Relaxed structures: Fe5PtPdNi

One point defect at a time was put into Fe5PtPdNi: Ni vacancy; Pd vacancy. The perfect cell has 32 atoms. Its lattice was held, and the atoms relaxed.

Fe5PtPdNi (Pmm2), spin-polarized, relaxed in r2SCAN:
{"group": "Pmm2", "cell": {"a": 3.604, "b": 3.755, "c": 7.573}, "sites": [["Fe", "1b", 0, 0.5, 0.2496], ["Fe", "1b", 0, 0.5, 0.7498], ["Fe", "1c", 0.5, 0, 0.2494], ["Fe", "1d", 0.5, 0.5, 0.5126], ["Fe", "1d", 0.5, 0.5, 0.988], ["Ni", "1c", 0.5, 0, 0.751], ["Pd", "1a", 0, 0, 0.9972], ["Pt", "1a", 0, 0, 0.5024]]}

Fe5PtPdNi (Pmm2), spin-polarized, relaxed in PBEsol:
{"group": "Pmm2", "cell": {"a": 3.601, "b": 3.685, "c": 7.4}, "sites": [["Fe", "1a", 0, 0, 0.2495], ["Fe", "1a", 0, 0, 0.7496], ["Fe", "1c", 0.5, 0, 0.5096], ["Fe", "1c", 0.5, 0, 0.9919], ["Fe", "1d", 0.5, 0.5, 0.2495], ["Ni", "1d", 0.5, 0.5, 0.7506], ["Pd", "1b", 0, 0.5, 0.9963], ["Pt", "1b", 0, 0.5, 0.503]]}

A neutral Ni vacancy in Fe5PtPdNi (Pmm2), 32-atom cell, spin-polarized, relaxed in r2SCAN:
{"group": "Fmm2", "cell": {"a": 7.51, "b": 14.414, "c": 15.145}, "sites": [["Fe", "4a", 0, 0, 0.0004], ["Fe", "4a", 0, 0, 0.4997], ["Fe", "8b", 0.25, 0.25, 0.1302], ["Fe", "8b", 0.25, 0.25, 0.37], ["Fe", "8c", 0, 0.2495, 0.4995], ["Fe", "8d", 0.2465, 0, 0.87], ["Fe", "8d", 0.2494, 0, 0.1317], ["Fe", "16e", 0.2483, 0.1266, 0.7498], ["Fe", "16e", 0.2499, 0.1231, 0.4997], ["Ni", "4a", 0, 0, 0.7506], ["Ni", "8c", 0, 0.2486, 0.2506], ["Pd", "8c", 0, 0.1205, 0.3706], ["Pd", "8c", 0, 0.1256, 0.8738], ["Pt", "8c", 0, 0.1226, 0.1283], ["Pt", "8c", 0, 0.1249, 0.6261]]}

A neutral Ni vacancy in Fe5PtPdNi (Pmm2), 32-atom cell, spin-polarized, relaxed in PBEsol:
{"group": "Fmm2", "cell": {"a": 7.37, "b": 14.404, "c": 14.801}, "sites": [["Fe", "4a", 0, 0, 0.0007], ["Fe", "4a", 0, 0, 0.4996], ["Fe", "8b", 0.25, 0.25, 0.1293], ["Fe", "8b", 0.25, 0.25, 0.3711], ["Fe", "8c", 0, 0.2496, 0.4993], ["Fe", "8d", 0.2459, 0, 0.8731], ["Fe", "8d", 0.2495, 0, 0.1295], ["Fe", "16e", 0.2498, 0.125, 0.7496], ["Fe", "16e", 0.25, 0.1245, 0.9997], ["Ni", "4a", 0, 0, 0.7503], ["Ni", "8c", 0, 0.249, 0.2503], ["Pd", "8c", 0, 0.1211, 0.3703], ["Pd", "8c", 0, 0.1256, 0.873], ["Pt", "8c", 0, 0.1233, 0.1284], ["Pt", "8c", 0, 0.125, 0.6265]]}

A neutral Pd vacancy in Fe5PtPdNi (Pmm2), 32-atom cell, spin-polarized, relaxed in r2SCAN:
{"group": "Fmm2", "cell": {"a": 7.51, "b": 14.414, "c": 15.145}, "sites": [["Fe", "8b", 0.25, 0.25, 0.125], ["Fe", "8b", 0.25, 0.25, 0.3764], ["Fe", "8c", 0, 0.1219, 0.122], ["Fe", "8c", 0, 0.1249, 0.6245], ["Fe", "8d", 0.246, 0, 0.8745], ["Fe", "8d", 0.2491, 0, 0.123], ["Fe", "16e", 0.2411, 0.1212, 0.9947], ["Fe", "16e", 0.2484, 0.1252, 0.2561], ["Ni", "8c", 0, 0.1229, 0.878], ["Ni", "8c", 0, 0.1241, 0.3758], ["Pd", "4a", 0, 0, 0.4977], ["Pd", "8c", 0, 0.249, 0.499], ["Pt", "4a", 0, 0, 0.2492], ["Pt", "4a", 0, 0, 0.7515], ["Pt", "8c", 0, 0.2494, 0.7519]]}

A neutral Pd vacancy in Fe5PtPdNi (Pmm2), 32-atom cell, spin-polarized, relaxed in PBEsol:
{"group": "Fmm2", "cell": {"a": 7.37, "b": 14.404, "c": 14.801}, "sites": [["Fe", "8b", 0.25, 0.25, 0.1242], ["Fe", "8b", 0.25, 0.25, 0.3756], ["Fe", "8c", 0, 0.1213, 0.1217], ["Fe", "8c", 0, 0.1237, 0.6242], ["Fe", "8d", 0.2432, 0, 0.8762], ["Fe", "8d", 0.2434, 0, 0.1226], ["Fe", "16e", 0.24, 0.1213, 0.9968], ["Fe", "16e", 0.248, 0.1248, 0.2546], ["Ni", "8c", 0, 0.1239, 0.8771], ["Ni", "8c", 0, 0.1248, 0.3758], ["Pd", "4a", 0, 0, 0.4977], ["Pd", "8c", 0, 0.2483, 0.4986], ["Pt", "4a", 0, 0, 0.2528], ["Pt", "4a", 0, 0, 0.7515], ["Pt", "8c", 0, 0.2495, 0.751]]}
